Orthorhombic TeMoO6 from first principles

This crystal was modelled from WMoO6 (Cmmm; itself made from WO3 by substitution) by replacing W by Te.

How was it computed?
The geometry is from PBE (our DFT code, 420 eV cutoff) under symmetry constraints. Single-point runs followed with the hybrid HSE06@PBE (GPAW).

Computing times, on virtual CPUs of a shared Intel Xeon (Granite Rapids) server
Method | k-points | One run
PBE (our DFT code) | 5×5×5 | 2.2 min on 2 CPUs
r2SCAN (our DFT code) | 5×5×5 | 93 s on 2 CPUs
HSE06@PBE (GPAW) | 3×3×3 | not given
One run is the wall time to compute the 24-atom cell from scratch, at fixed geometry with those k-points, plus any analysis of its bands, orbitals and charges, which differs between methods.

A machine-learned potential finds that this structure, once disturbed, distorts and gains at least 22 meV per atom. Spin-orbit coupling is left out of the properties listed below, though the crystal holds Te.

What does the calculation predict?
Property | Method and value
Band gap (eV) | PBE gives 0.74, HSE06@PBE gives 2.19
Formation energy (eV/atom) | PBE gives −1.288
Volume per atom (Å³) | PBE gives 15.03
Harmonic-mean electron mass (m_e) | PBE gives 0.393

In PBE the gap is direct; the valence edge is mainly O p; the conduction edge is mainly O p, Te s and Mo d.

What is known of its stability?
At 0 K, the machine-learned potential PET-MAD-S 1.6 finds it unstable, with imaginary vibration at the zone centre (down to 303i cm⁻¹).

Where are the atoms?
The crystal is orthorhombic (Cmmm). Its primitive cell in POSCAR format:
TeMoO6
1.0
3.6869 -6.4006 0
3.6869 6.4006 0
0 0 7.6444
O Mo Te
18 3 3
Direct
0.5831 0.7923 0
0.2161 0.7839 0
0.4169 0.2077 0
0.7923 0.5831 0
0.5 0.5 0.2532
0 0.5 0.2478
0.5 0 0.2478
0.2077 0.4169 0
0.7839 0.2161 0
0.5791 0.7891 0.5
0.1985 0.8015 0.5
0.4209 0.2109 0.5
0.7891 0.5791 0.5
0.5 0.5 0.7468
0 0.5 0.7522
0.5 0 0.7522
0.2109 0.4209 0.5
0.8015 0.1985 0.5
0.5 0 0
0 0.5 0
0.5 0.5 0.5
0.5 0.5 0
0.5 0 0.5
0 0.5 0.5